Relaxed structures: SnPtS4

The amount of As in strained SnPtS4 was varied, by putting it in place of one S atom (next to 1 Pt and 2 Sn) in cells of 24, 12 and 6 atoms. In each cell the atoms and the lattice normal to the strained plane relaxed.

As substituting for S (next to 1 Pt and 2 Sn) in SnPtS4 (P2/m), under -2.25% of biaxial strain in the (001) plane ({10-10} on the underlying hexagonal axes), 6.25% As, relaxed in PBE+D3(BJ) (VASP):
24
Lattice="-4.978 0 -6.2635 5.3843 0 -6.4601 5.1812 -7.0936 -0.0983" pbc="T T T"
S 4.294 -5.338 -11.861
S 1.741 -3.548 -10.725
S 1.959 0 -10.454
Sn 5.514 -5.31 -9.621
Sn 0.333 -1.784 -9.522
S 4.049 -3.585 -8.448
S -1.095 0 -8.378
S 6.742 -5.303 -7.378
S 1.462 -5.381 -7.304
S 1.56 -1.791 -7.28
Pt 5.396 -3.526 -6.466
Pt 5.336 0 -6.454
Pt 0.215 -3.567 -6.368
Pt 0.246 0 -6.38
S 4.095 -5.311 -5.602
S -1.086 -1.783 -5.503
S 4.091 -1.756 -5.499
S 1.538 -3.546 -4.364
S 1.564 0 -4.375
Sn 5.234 -5.331 -3.312
Sn 0.053 -1.763 -3.214
S 3.846 -3.509 -2.086
As -1.654 0 -2.128
S 1.259 -1.713 -0.943

As substituting for S (next to 1 Pt and 2 Sn) in SnPtS4 (P2/m), under -2.25% of biaxial strain in the (001) plane ({10-10} on the underlying hexagonal axes), 12.5% As, relaxed in PBE+D3(BJ) (VASP):
12
Lattice="-5.181 -3.5468 0.0445 5.181 -3.5468 -0.0445 -0.137 3.5468 6.4179" pbc="T T T"
Pt -5.168 -3.547 0.051
S -1.284 -5.323 0.918
S -1.284 -1.771 0.918
S 1.405 -3.547 1.949
S 1.419 0 2.149
Sn -0.058 -5.299 3.179
Sn -0.058 -1.795 3.179
S -1.504 0 4.421
As 3.495 0 4.427
S 1.17 -1.786 5.462
S 1.17 1.786 5.462
Pt -0.124 0 6.391

As substituting for S (next to 1 Pt and 2 Sn) in SnPtS4 (P2/m), under -2.25% of biaxial strain in the (001) plane ({10-10} on the underlying hexagonal axes), 25% As, relaxed in PBE+D3(BJ) (VASP):
6
Lattice="0 -3.5468 0 -5.1802 0 0.0015 0.0813 0 -6.4952" pbc="T T T"
S -1.183 -1.773 -5.571
S -3.613 0 -4.396
Sn -5.091 -1.773 -3.322
As -1.587 0 -1.927
S -3.877 -1.773 -0.993
Pt -5.166 0 -0.023
